Relaxed structures: Te

The amount of Sb in Te was varied, by putting it in place of one Te atom in cells of 54, 27 and 18 atoms. In each cell the atoms and the lattice relaxed.

Sb substituting for Te in Te (P3121), 1.85% Sb, relaxed in PBEsol:
54
Lattice="6.4986 11.2493 0.016 -12.9915 -0.0033 -0.016 0.0119 -7.4905 11.8155" pbc="T T T"
Te -3.401 3.743 0.004
Te 0.932 3.743 0.015
Te -1.233 7.503 0.007
Te -10.011 -0.07 0.097
Te 5.296 11.209 0.066
Te -3.717 -1.056 1.942
Te -8.027 6.441 1.943
Sb -12.309 -1.181 1.954
Te -8.059 -1.074 1.981
Te -10.214 2.69 1.982
Te -5.889 2.681 1.96
Te -1.532 2.659 1.97
Te -3.7 6.414 1.97
Te 0.627 6.443 1.98
Te 5.071 8.638 3.843
Te 0.641 1.024 3.89
Te -8.046 1.078 3.943
Te -3.703 1.067 3.925
Te -5.877 4.822 3.933
Te -1.536 4.819 3.936
Te -3.675 8.558 3.945
Te 2.788 4.867 3.968
Te 0.653 8.58 3.952
Te -12.046 -3.745 5.892
Te -7.707 -3.75 5.918
Te -3.374 -3.716 5.901
Te -9.907 0.008 5.899
Te -5.556 -0.003 5.907
Te -1.222 -0.01 5.882
Te -7.729 3.76 5.911
Te -3.397 3.755 5.907
Te 0.919 3.804 5.931
Te -10.191 -4.825 7.871
Te -5.856 -4.839 7.87
Te -1.551 -4.796 7.864
Te -8.042 -1.053 7.87
Te -3.701 -1.078 7.869
Te 0.617 -1.062 7.871
Te -5.866 2.693 7.885
Te -1.547 2.704 7.892
Te 2.767 2.731 7.886
Te -10.195 -2.681 9.833
Te -5.874 -2.691 9.822
Te -1.537 -2.668 9.848
Te -8.029 1.093 9.841
Te -3.709 1.069 9.848
Te 0.625 1.086 9.844
Te 2.761 4.867 9.84
Te -5.857 4.811 9.874
Te -1.571 4.822 9.855
Te -5.592 -7.469 11.788
Te -7.74 -3.764 11.804
Te -5.557 -0.026 11.811
Te 3.106 0.02 11.813

Sb substituting for Te in Te (P3121), 3.7% Sb, relaxed in PBEsol:
27
Lattice="6.5651 3.7904 5.9179 -0.0221 7.4951 -5.8344 -6.4799 3.7667 5.8344" pbc="T T T"
Sb 0.663 6.336 -3.88
Te 0.654 8.548 -1.98
Te 0.924 3.756 0.023
Te -1.216 7.499 0.021
Te 3.082 7.535 0.048
Te -3.512 11.206 0.135
Te 5.317 11.241 0.137
Te -1.543 2.7 1.954
Te 2.785 2.733 2
Te -3.674 6.391 1.954
Te 0.649 6.453 1.986
Te 4.989 6.479 1.984
Te -1.539 10.218 2.008
Te 2.807 10.254 1.992
Te -1.537 4.844 3.897
Te 2.798 4.912 3.936
Te -3.65 8.576 3.895
Te 0.684 8.61 3.935
Te 5.121 8.682 3.857
Te -1.499 12.397 3.944
Te 2.852 12.377 3.969
Te 0.936 3.837 5.89
Te -1.21 7.517 5.891
Te 3.162 7.557 5.929
Te 0.987 11.253 5.931
Te 0.676 6.469 7.84
Te 0.703 8.607 9.805

Sb substituting for Te in Te (P3121), 5.56% Sb, relaxed in PBEsol (doubtful):
18
Lattice="6.5442 3.7783 0.0219 -6.5559 3.7986 -0.011 0.029 0.0167 11.5811" pbc="T T T"
Te -3.554 3.737 0.089
Te 5.312 3.722 0.068
Te -1.551 2.698 1.93
Te 2.807 2.706 1.941
Sb 0.679 6.392 1.941
Te 0.674 1.044 3.815
Te -1.449 4.952 3.771
Te 2.842 4.899 3.887
Te -3.451 3.834 5.792
Te 0.923 3.835 5.809
Te 5.316 3.777 5.809
Te 2.808 2.738 7.732
Te -1.576 2.775 7.721
Te 0.645 6.483 7.732
Te -1.556 4.928 9.649
Te 0.654 1.086 9.655
Te 2.801 4.919 9.654
Te 0.919 3.788 11.576
